Relaxed structures: Nb2VCN2

In Nb2VCN2, one C atom in 8 (6-fold site) was replaced by F or S. All runs used one cell of 48 atoms, in which the atoms and the lattice relaxed.

Nb2VCN2 (P3m1), relaxed in HSE06:
{"group": "P3m1", "cell": {"a": 2.933, "c": 16.016}, "sites": [["C", "1c", "2/3", "1/3", 0.6554], ["C", "1c", "2/3", "1/3", 0.8314], ["N", "1c", "2/3", "1/3", 0.0038], ["N", "1c", "2/3", "1/3", 0.1749], ["N", "1c", "2/3", "1/3", 0.331], ["N", "1c", "2/3", "1/3", 0.5017], ["Nb", "1a", 0, 0, 0.0883], ["Nb", "1a", 0, 0, 0.418], ["Nb", "1a", 0, 0, 0.7445], ["Nb", "1b", "1/3", "2/3", 0.9135], ["V", "1b", "1/3", "2/3", 0.2532], ["V", "1b", "1/3", "2/3", 0.5843]]}

Nb2VCN2 (P3m1), relaxed in HSEsol:
{"group": "P3m1", "cell": {"a": 2.917, "c": 15.923}, "sites": [["C", "1c", "2/3", "1/3", 0.6551], ["C", "1c", "2/3", "1/3", 0.8314], ["N", "1c", "2/3", "1/3", 0.0041], ["N", "1c", "2/3", "1/3", 0.1752], ["N", "1c", "2/3", "1/3", 0.3309], ["N", "1c", "2/3", "1/3", 0.5018], ["Nb", "1a", 0, 0, 0.0886], ["Nb", "1a", 0, 0, 0.4179], ["Nb", "1a", 0, 0, 0.7443], ["Nb", "1b", "1/3", "2/3", 0.9138], ["V", "1b", "1/3", "2/3", 0.2533], ["V", "1b", "1/3", "2/3", 0.5838]]}

F substituting for C (6-fold site) in Nb2VCN2 (P3m1), 1 in 8, relaxed in r2SCAN:
{"group": "P3m1", "cell": {"a": 5.898, "c": 16.245}, "sites": [["C", "1a", 0, 0, 0.342], ["C", "3d", 0.5004, 0.0009, 0.1689], ["C", "3d", 0.5009, 0.0018, 0.3464], ["F", "1a", 0, 0, 0.1683], ["N", "1a", 0, 0, 0.4989], ["N", "1a", 0, 0, 0.6689], ["N", "1a", 0, 0, 0.8241], ["N", "1a", 0, 0, 0.9959], ["N", "3d", 0.0007, 0.5004, 0.4995], ["N", "3d", 0.0008, 0.5004, 0.8239], ["N", "3d", 0.5, 0, 0.6689], ["N", "3d", 0.5001, 0.0002, 0.9943], ["Nb", "1b", "1/3", "2/3", 0.087], ["Nb", "1c", "2/3", "1/3", 0.2536], ["Nb", "1c", "2/3", "1/3", 0.5824], ["Nb", "1c", "2/3", "1/3", 0.9086], ["Nb", "3d", 0.1662, 0.3325, 0.9097], ["Nb", "3d", 0.1666, 0.3333, 0.5829], ["Nb", "3d", 0.1741, 0.3482, 0.2628], ["Nb", "3d", 0.3443, 0.1722, 0.0807], ["V", "1b", "1/3", "2/3", 0.4193], ["V", "1b", "1/3", "2/3", 0.7463], ["V", "3d", 0.3302, 0.1651, 0.4176], ["V", "3d", 0.3334, 0.1667, 0.7461]]}

F substituting for C (6-fold site) in Nb2VCN2 (P3m1), 1 in 8, relaxed in PBEsol:
{"group": "P3m1", "cell": {"a": 5.871, "c": 16.064}, "sites": [["C", "1a", 0, 0, 0.3422], ["C", "3d", 0.5003, 0.0007, 0.1687], ["C", "3d", 0.5011, 0.0022, 0.3464], ["F", "1a", 0, 0, 0.1676], ["N", "1a", 0, 0, 0.4991], ["N", "1a", 0, 0, 0.669], ["N", "1a", 0, 0, 0.824], ["N", "1a", 0, 0, 0.9959], ["N", "3d", 0, 0.5, 0.669], ["N", "3d", 0.0003, 0.5001, 0.9939], ["N", "3d", 0.0006, 0.5003, 0.4996], ["N", "3d", 0.0007, 0.5004, 0.8238], ["Nb", "1b", "1/3", "2/3", 0.0863], ["Nb", "1c", "2/3", "1/3", 0.2541], ["Nb", "1c", "2/3", "1/3", 0.5827], ["Nb", "1c", "2/3", "1/3", 0.9085], ["Nb", "3d", 0.1662, 0.3325, 0.9095], ["Nb", "3d", 0.1667, 0.3333, 0.5831], ["Nb", "3d", 0.1736, 0.3472, 0.2627], ["Nb", "3d", 0.3443, 0.1721, 0.0802], ["V", "1b", "1/3", "2/3", 0.4195], ["V", "1b", "1/3", "2/3", 0.7464], ["V", "3d", 0.3308, 0.1654, 0.4185], ["V", "3d", 0.3334, 0.1667, 0.7462]]}

F substituting for C (6-fold site) in Nb2VCN2 (P3m1), 1 in 8, relaxed in HSE06:
{"group": "P3m1", "cell": {"a": 5.855, "c": 16.149}, "sites": [["C", "1a", 0, 0, 0.3421], ["C", "3d", 0.5005, 0.001, 0.1693], ["C", "3d", 0.5008, 0.0016, 0.3467], ["F", "1a", 0, 0, 0.1684], ["N", "1a", 0, 0, 0.4987], ["N", "1a", 0, 0, 0.669], ["N", "1a", 0, 0, 0.8241], ["N", "1a", 0, 0, 0.996], ["N", "3d", 0.0009, 0.5004, 0.8237], ["N", "3d", 0.001, 0.5005, 0.4989], ["N", "3d", 0.5, 0, 0.6689], ["N", "3d", 0.5001, 0.0002, 0.9946], ["Nb", "1b", "1/3", "2/3", 0.0872], ["Nb", "1c", "2/3", "1/3", 0.2536], ["Nb", "1c", "2/3", "1/3", 0.5819], ["Nb", "1c", "2/3", "1/3", 0.909], ["Nb", "3d", 0.1662, 0.3324, 0.9099], ["Nb", "3d", 0.1666, 0.3333, 0.5826], ["Nb", "3d", 0.1744, 0.3489, 0.2626], ["Nb", "3d", 0.3438, 0.1719, 0.0808], ["V", "1b", "1/3", "2/3", 0.4192], ["V", "1b", "1/3", "2/3", 0.7462], ["V", "3d", 0.3277, 0.1638, 0.4173], ["V", "3d", 0.3332, 0.1666, 0.7461]]}

F substituting for C (6-fold site) in Nb2VCN2 (P3m1), 1 in 8, relaxed in HSEsol:
{"group": "P3m1", "cell": {"a": 5.821, "c": 16.05}, "sites": [["C", "1a", 0, 0, 0.3425], ["C", "3d", 0.5005, 0.0009, 0.1693], ["C", "3d", 0.5008, 0.0016, 0.3469], ["F", "1a", 0, 0, 0.1683], ["N", "1a", 0, 0, 0.4987], ["N", "1a", 0, 0, 0.6691], ["N", "1a", 0, 0, 0.8237], ["N", "1a", 0, 0, 0.9958], ["N", "3d", 0.0009, 0.5004, 0.8235], ["N", "3d", 0.0009, 0.5004, 0.4989], ["N", "3d", 0.5, 0.0001, 0.669], ["N", "3d", 0.5001, 0.0002, 0.9945], ["Nb", "1b", "1/3", "2/3", 0.0867], ["Nb", "1c", "2/3", "1/3", 0.2541], ["Nb", "1c", "2/3", "1/3", 0.582], ["Nb", "1c", "2/3", "1/3", 0.9089], ["Nb", "3d", 0.1662, 0.3324, 0.9097], ["Nb", "3d", 0.1666, 0.3333, 0.5827], ["Nb", "3d", 0.174, 0.348, 0.2625], ["Nb", "3d", 0.3432, 0.1716, 0.0808], ["V", "1b", "1/3", "2/3", 0.4193], ["V", "1b", "1/3", "2/3", 0.7462], ["V", "3d", 0.328, 0.164, 0.4177], ["V", "3d", 0.3332, 0.1666, 0.7462]]}

S substituting for C (6-fold site) in Nb2VCN2 (P3m1), 1 in 8, relaxed in r2SCAN:
{"group": "P3m1", "cell": {"a": 5.929, "c": 16.301}, "sites": [["C", "1a", 0, 0, 0.3464], ["C", "3d", 0.5001, 0.0001, 0.1685], ["C", "3d", 0.5019, 0.0038, 0.3479], ["N", "1a", 0, 0, 0.5007], ["N", "1a", 0, 0, 0.6689], ["N", "1a", 0, 0, 0.8234], ["N", "1a", 0, 0, 0.9918], ["N", "3d", 0.0005, 0.5002, 0.8232], ["N", "3d", 0.0007, 0.5004, 0.5006], ["N", "3d", 0.0026, 0.5013, 0.9923], ["N", "3d", 0.5, 0.0001, 0.6688], ["Nb", "1b", "1/3", "2/3", 0.0865], ["Nb", "1c", "2/3", "1/3", 0.2536], ["Nb", "1c", "2/3", "1/3", 0.5828], ["Nb", "1c", "2/3", "1/3", 0.9075], ["Nb", "3d", 0.1665, 0.3329, 0.9083], ["Nb", "3d", 0.1666, 0.3331, 0.5835], ["Nb", "3d", 0.1747, 0.3495, 0.2644], ["Nb", "3d", 0.3481, 0.1741, 0.0786], ["S", "1a", 0, 0, 0.1698], ["V", "1b", "1/3", "2/3", 0.4212], ["V", "1b", "1/3", "2/3", 0.7459], ["V", "3d", 0.3307, 0.1653, 0.4187], ["V", "3d", 0.3335, 0.1668, 0.7458]]}

S substituting for C (6-fold site) in Nb2VCN2 (P3m1), 1 in 8, relaxed in PBEsol:
{"group": "P3m1", "cell": {"a": 5.898, "c": 16.125}, "sites": [["C", "1a", 0, 0, 0.3465], ["C", "3d", 0, 0.5, 0.1684], ["C", "3d", 0.5022, 0.0044, 0.348], ["N", "1a", 0, 0, 0.5008], ["N", "1a", 0, 0, 0.669], ["N", "1a", 0, 0, 0.8231], ["N", "1a", 0, 0, 0.9918], ["N", "3d", 0.0002, 0.5001, 0.823], ["N", "3d", 0.0006, 0.5003, 0.5007], ["N", "3d", 0.0036, 0.5018, 0.9919], ["N", "3d", 0.5, 0.0001, 0.6689], ["Nb", "1b", "1/3", "2/3", 0.0857], ["Nb", "1c", "2/3", "1/3", 0.2542], ["Nb", "1c", "2/3", "1/3", 0.5832], ["Nb", "1c", "2/3", "1/3", 0.9074], ["Nb", "3d", 0.1665, 0.3329, 0.9079], ["Nb", "3d", 0.1666, 0.3331, 0.5837], ["Nb", "3d", 0.1743, 0.3485, 0.2645], ["Nb", "3d", 0.3479, 0.1739, 0.0779], ["S", "1a", 0, 0, 0.1696], ["V", "1b", "1/3", "2/3", 0.4218], ["V", "1b", "1/3", "2/3", 0.7458], ["V", "3d", 0.3316, 0.1658, 0.4198], ["V", "3d", 0.3335, 0.1668, 0.7457]]}

S substituting for C (6-fold site) in Nb2VCN2 (P3m1), 1 in 8, relaxed in HSE06:
{"group": "P3m1", "cell": {"a": 5.884, "c": 16.204}, "sites": [["C", "1a", 0, 0, 0.3459], ["C", "3d", 0.5002, 0.0004, 0.1688], ["C", "3d", 0.5017, 0.0035, 0.3482], ["N", "1a", 0, 0, 0.5006], ["N", "1a", 0, 0, 0.669], ["N", "1a", 0, 0, 0.8233], ["N", "1a", 0, 0, 0.992], ["N", "3d", 0.0006, 0.5003, 0.8231], ["N", "3d", 0.0013, 0.5006, 0.5], ["N", "3d", 0.0029, 0.5014, 0.9926], ["N", "3d", 0.5001, 0.0002, 0.6689], ["Nb", "1b", "1/3", "2/3", 0.0865], ["Nb", "1c", "2/3", "1/3", 0.2536], ["Nb", "1c", "2/3", "1/3", 0.5823], ["Nb", "1c", "2/3", "1/3", 0.9079], ["Nb", "3d", 0.1665, 0.3329, 0.9086], ["Nb", "3d", 0.1666, 0.3333, 0.5833], ["Nb", "3d", 0.175, 0.3501, 0.2641], ["Nb", "3d", 0.3477, 0.1738, 0.0787], ["S", "1a", 0, 0, 0.17], ["V", "1b", "1/3", "2/3", 0.421], ["V", "1b", "1/3", "2/3", 0.7459], ["V", "3d", 0.3261, 0.1631, 0.4184], ["V", "3d", 0.3334, 0.1667, 0.7459]]}

S substituting for C (6-fold site) in Nb2VCN2 (P3m1), 1 in 8, relaxed in HSEsol:
{"group": "P3m1", "cell": {"a": 5.851, "c": 16.107}, "sites": [["C", "1a", 0, 0, 0.3462], ["C", "3d", 0.5002, 0.0003, 0.1688], ["C", "3d", 0.5018, 0.0036, 0.3485], ["N", "1a", 0, 0, 0.5006], ["N", "1a", 0, 0, 0.6691], ["N", "1a", 0, 0, 0.823], ["N", "1a", 0, 0, 0.9919], ["N", "3d", 0.0006, 0.5003, 0.8228], ["N", "3d", 0.0013, 0.5006, 0.5], ["N", "3d", 0.003, 0.5015, 0.9924], ["N", "3d", 0.5001, 0.0003, 0.669], ["Nb", "1b", "1/3", "2/3", 0.0861], ["Nb", "1c", "2/3", "1/3", 0.2541], ["Nb", "1c", "2/3", "1/3", 0.5823], ["Nb", "1c", "2/3", "1/3", 0.9077], ["Nb", "3d", 0.1665, 0.3329, 0.9084], ["Nb", "3d", 0.1666, 0.3333, 0.5834], ["Nb", "3d", 0.1749, 0.3498, 0.2641], ["Nb", "3d", 0.3474, 0.1737, 0.0785], ["S", "1a", 0, 0, 0.17], ["V", "1b", "1/3", "2/3", 0.4212], ["V", "1b", "1/3", "2/3", 0.7459], ["V", "3d", 0.3263, 0.1631, 0.4189], ["V", "3d", 0.3334, 0.1667, 0.7458]]}
